Relaxed structures: LaPtGe3

In LaPtGe3, every Ge atom was replaced by Si, Ga, Sn or Pb. Each began in the structure of LaPtGe3, and the atoms and the lattice relaxed within its symmetry.

LaPtGe3 (I4mm), relaxed in AM05 (VASP):
{"group": "I4mm", "cell": {"a": 4.491, "c": 9.796}, "sites": [["Ge", "2a", 0, 0, 0.405], ["Ge", "4b", 0, 0.5, 0.2619], ["La", "2a", 0, 0, 0.0009], ["Pt", "2a", 0, 0, 0.6539]]}

LaPtGe3 (I4mm), relaxed in N12 (VASP):
{"group": "I4mm", "cell": {"a": 4.468, "c": 9.785}, "sites": [["Ge", "2a", 0, 0, 0.4038], ["Ge", "4b", 0, 0.5, 0.2623], ["La", "2a", 0, 0, 0.0029], ["Pt", "2a", 0, 0, 0.6525]]}

LaPtGe3 (I4mm), relaxed in rev-vdW-DF2 (CP2K):
{"group": "I4mm", "cell": {"a": 4.592, "c": 9.983}, "sites": [["Ge", "2a", 0, 0, 0.4067], ["Ge", "4b", 0, 0.5, 0.2607], ["La", "2a", 0, 0, 0.0013], ["Pt", "2a", 0, 0, 0.6544]]}

LaPtSi3 (I4mm), relaxed in r2SCAN (our DFT code):
{"group": "I4mm", "cell": {"a": 4.362, "c": 9.661}, "sites": [["La", "2a", 0, 0, 0.0025], ["Pt", "2a", 0, 0, 0.6528], ["Si", "2a", 0, 0, 0.4004], ["Si", "4b", 0, 0.5, 0.264]]}

LaPtSi3 (I4mm), relaxed in PBEsol (our DFT code):
{"group": "I4mm", "cell": {"a": 4.328, "c": 9.598}, "sites": [["La", "2a", 0, 0, 0.0024], ["Pt", "2a", 0, 0, 0.6519], ["Si", "2a", 0, 0, 0.4009], ["Si", "4b", 0, 0.5, 0.2642]]}

LaPtSi3 (I4mm), relaxed in N12 (VASP):
{"group": "I4mm", "cell": {"a": 4.284, "c": 9.488}, "sites": [["La", "2a", 0, 0, 0.0051], ["Pt", "2a", 0, 0, 0.6506], ["Si", "2a", 0, 0, 0.3981], ["Si", "4b", 0, 0.5, 0.2649]]}

LaPtSi3 (I4mm), relaxed in r2SCAN+SOC (our DFT code):
{"group": "I4mm", "cell": {"a": 4.355, "c": 9.669}, "sites": [["La", "2a", 0, 0, 0.0023], ["Pt", "2a", 0, 0, 0.6529], ["Si", "2a", 0, 0, 0.4008], ["Si", "4b", 0, 0.5, 0.2638]]}

LaPtSi3 (I4mm), relaxed in HSE06 (our DFT code):
{"group": "I4mm", "cell": {"a": 4.339, "c": 9.662}, "sites": [["La", "2a", 0, 0, 0.0015], ["Pt", "2a", 0, 0, 0.6528], ["Si", "2a", 0, 0, 0.4013], ["Si", "4b", 0, 0.5, 0.264]]}

LaPtSi3 (I4mm), relaxed in rev-vdW-DF2 (CP2K):
{"group": "I4mm", "cell": {"a": 4.388, "c": 9.656}, "sites": [["La", "2a", 0, 0, 0.0041], ["Pt", "2a", 0, 0, 0.6522], ["Si", "2a", 0, 0, 0.3996], ["Si", "4b", 0, 0.5, 0.2639]]}

LaPtGa3 (I4mm), relaxed in N12 (VASP):
{"group": "I4mm", "cell": {"a": 4.304, "c": 10.517}, "sites": [["Ga", "2a", 0, 0, 0.4083], ["Ga", "4b", 0, 0.5, 0.2631], ["La", "2a", 0, 0, 0.0074], ["Pt", "2a", 0, 0, 0.6419]]}

LaPtGa3 (I4mm), relaxed in rev-vdW-DF2 (CP2K):
{"group": "I4mm", "cell": {"a": 4.401, "c": 10.521}, "sites": [["Ga", "2a", 0, 0, 0.4101], ["Ga", "4b", 0, 0.5, 0.2616], ["La", "2a", 0, 0, 0.0052], ["Pt", "2a", 0, 0, 0.6451]]}

LaPtSn3 (I4mm), unstable to distortion according to a learned potential, relaxed in PBEsol (our DFT code):
{"group": "I4mm", "cell": {"a": 4.851, "c": 10.698}, "sites": [["La", "2a", 0, 0, 0.991], ["Pt", "2a", 0, 0, 0.6604], ["Sn", "2a", 0, 0, 0.4202], ["Sn", "4b", 0, 0.5, 0.256]]}

LaPtSn3 (I4mm), unstable to distortion according to a learned potential, relaxed in N12 (VASP):
{"group": "I4mm", "cell": {"a": 4.829, "c": 10.721}, "sites": [["La", "2a", 0, 0, 0.995], ["Pt", "2a", 0, 0, 0.6582], ["Sn", "2a", 0, 0, 0.4192], ["Sn", "4b", 0, 0.5, 0.2557]]}

LaPtSn3 (I4mm), unstable to distortion according to a learned potential, relaxed in r2SCAN+SOC (our DFT code):
{"group": "I4mm", "cell": {"a": 4.895, "c": 10.752}, "sites": [["La", "2a", 0, 0, 0.9891], ["Pt", "2a", 0, 0, 0.6619], ["Sn", "2a", 0, 0, 0.4207], ["Sn", "4b", 0, 0.5, 0.256]]}

LaPtSn3 (I4mm), unstable to distortion according to a learned potential, relaxed in HSE06 (our DFT code):
{"group": "I4mm", "cell": {"a": 4.88, "c": 10.753}, "sites": [["La", "2a", 0, 0, 0.989], ["Pt", "2a", 0, 0, 0.6613], ["Sn", "2a", 0, 0, 0.4207], ["Sn", "4b", 0, 0.5, 0.2564]]}

LaPtSn3 (I4mm), unstable to distortion according to a learned potential, relaxed in rev-vdW-DF2 (CP2K):
{"group": "I4mm", "cell": {"a": 4.977, "c": 10.851}, "sites": [["La", "2a", 0, 0, 0.9903], ["Pt", "2a", 0, 0, 0.6625], ["Sn", "2a", 0, 0, 0.4216], ["Sn", "4b", 0, 0.5, 0.2547]]}

LaPtPb3 (I4mm), unstable to distortion according to a learned potential, relaxed in PBEsol (our DFT code):
{"group": "I4mm", "cell": {"a": 5.032, "c": 11.025}, "sites": [["La", "2a", 0, 0, 0.9839], ["Pb", "2a", 0, 0, 0.4259], ["Pb", "4b", 0, 0.5, 0.2543], ["Pt", "2a", 0, 0, 0.6652]]}

LaPtPb3 (I4mm), unstable to distortion according to a learned potential, relaxed in AM05 (VASP):
{"group": "I4mm", "cell": {"a": 5.029, "c": 11.05}, "sites": [["La", "2a", 0, 0, 0.9829], ["Pb", "2a", 0, 0, 0.4267], ["Pb", "4b", 0, 0.5, 0.2543], ["Pt", "2a", 0, 0, 0.6654]]}

LaPtPb3 (I4mm), unstable to distortion according to a learned potential, relaxed in N12 (VASP):
{"group": "I4mm", "cell": {"a": 5.041, "c": 11.135}, "sites": [["La", "2a", 0, 0, 0.9895], ["Pb", "2a", 0, 0, 0.4251], ["Pb", "4b", 0, 0.5, 0.2534], ["Pt", "2a", 0, 0, 0.6622]]}

LaPtPb3 (I4mm), unstable to distortion according to a learned potential, relaxed in r2SCAN+SOC (our DFT code):
{"group": "I4mm", "cell": {"a": 5.102, "c": 10.981}, "sites": [["La", "2a", 0, 0, 0.9788], ["Pb", "2a", 0, 0, 0.4269], ["Pb", "4b", 0, 0.5, 0.2539], ["Pt", "2a", 0, 0, 0.6701]]}

LaPtPb3 (I4mm), unstable to distortion according to a learned potential, relaxed in HSE06 (our DFT code):
{"group": "I4mm", "cell": {"a": 5.058, "c": 11.133}, "sites": [["La", "2a", 0, 0, 0.9809], ["Pb", "2a", 0, 0, 0.4272], ["Pb", "4b", 0, 0.5, 0.2547], ["Pt", "2a", 0, 0, 0.6662]]}

LaPtPb3 (I4mm), unstable to distortion according to a learned potential, relaxed in rev-vdW-DF2 (CP2K):
{"group": "I4mm", "cell": {"a": 5.143, "c": 11.197}, "sites": [["La", "2a", 0, 0, 0.9844], ["Pb", "2a", 0, 0, 0.4273], ["Pb", "4b", 0, 0.5, 0.2528], ["Pt", "2a", 0, 0, 0.6664]]}

LaPtSi3 (I4mm), held on the lattice of LaPtGe3, relaxed in r2SCAN (our DFT code):
{"group": "I4mm", "cell": {"a": 4.538, "c": 9.858}, "sites": [["La", "2a", 0, 0, 0.0006], ["Pt", "2a", 0, 0, 0.6571], ["Si", "2a", 0, 0, 0.4015], ["Si", "4b", 0, 0.5, 0.2622]]}

LaPtSi3 (I4mm), held on the lattice of LaPtGe3, relaxed in PBEsol (our DFT code):
{"group": "I4mm", "cell": {"a": 4.499, "c": 9.811}, "sites": [["La", "2a", 0, 0, 0.0004], ["Pt", "2a", 0, 0, 0.656], ["Si", "2a", 0, 0, 0.4025], ["Si", "4b", 0, 0.5, 0.2624]]}

LaPtSi3 (I4mm), held on the lattice of LaPtGe3, relaxed in N12 (VASP):
{"group": "I4mm", "cell": {"a": 4.468, "c": 9.784}, "sites": [["La", "2a", 0, 0, 0.0028], ["Pt", "2a", 0, 0, 0.655], ["Si", "2a", 0, 0, 0.399], ["Si", "4b", 0, 0.5, 0.2634]]}

LaPtSi3 (I4mm), held on the lattice of LaPtGe3, relaxed in r2SCAN+SOC (our DFT code):
{"group": "I4mm", "cell": {"a": 4.537, "c": 9.848}, "sites": [["La", "2a", 0, 0, 0.0005], ["Pt", "2a", 0, 0, 0.6573], ["Si", "2a", 0, 0, 0.4017], ["Si", "4b", 0, 0.5, 0.2621]]}

LaPtSi3 (I4mm), held on the lattice of LaPtGe3, relaxed in HSE06 (our DFT code):
{"group": "I4mm", "cell": {"a": 4.517, "c": 9.882}, "sites": [["La", "2a", 0, 0, 0.9995], ["Pt", "2a", 0, 0, 0.6574], ["Si", "2a", 0, 0, 0.4021], ["Si", "4b", 0, 0.5, 0.2624]]}

LaPtSi3 (I4mm), held on the lattice of LaPtGe3, relaxed in rev-vdW-DF2 (CP2K):
{"group": "I4mm", "cell": {"a": 4.593, "c": 9.979}, "sites": [["La", "2a", 0, 0, 0.0006], ["Pt", "2a", 0, 0, 0.6572], ["Si", "2a", 0, 0, 0.4027], ["Si", "4b", 0, 0.5, 0.2616]]}
